Relaxed structures: Ce2MnN2Cl2

A uniaxial stress strained Ce2MnN2Cl2 along [001]. Positive strain is tensile. Indices refer to the conventional cell of the ordered crystal (I4/mmm). The atoms and the rest of the lattice relaxed, so that the only stress is the imposed one.

Ce2MnN2Cl2 (I4/mmm), +1% uniaxial strain along [001], spin-polarized, relaxed in PBEsol (VASP):
{"group": "I4/mmm", "cell": {"a": 3.727, "c": 16.276}, "sites": [["Ce", "4e", 0, 0, 0.4007], ["Cl", "4e", 0, 0, 0.1912], ["Mn", "2a", 0, 0, 0], ["N", "4c", 0, 0.5, 0]]}

Ce2MnN2Cl2 (I4/mmm), +3% uniaxial strain along [001], spin-polarized, relaxed in PBEsol (VASP):
{"group": "I4/mmm", "cell": {"a": 3.719, "c": 16.598}, "sites": [["Ce", "4e", 0, 0, 0.4023], ["Cl", "4e", 0, 0, 0.1891], ["Mn", "2a", 0, 0, 0], ["N", "4c", 0, 0.5, 0]]}

Ce2MnN2Cl2 (I4/mmm), +3% uniaxial strain along [001], other dimensions held, spin-polarized, relaxed in PBEsol (VASP):
{"group": "I4/mmm", "cell": {"a": 3.732, "c": 16.598}, "sites": [["Ce", "4e", 0, 0, 0.4026], ["Cl", "4e", 0, 0, 0.1889], ["Mn", "2a", 0, 0, 0], ["N", "4c", 0, 0.5, 0]]}
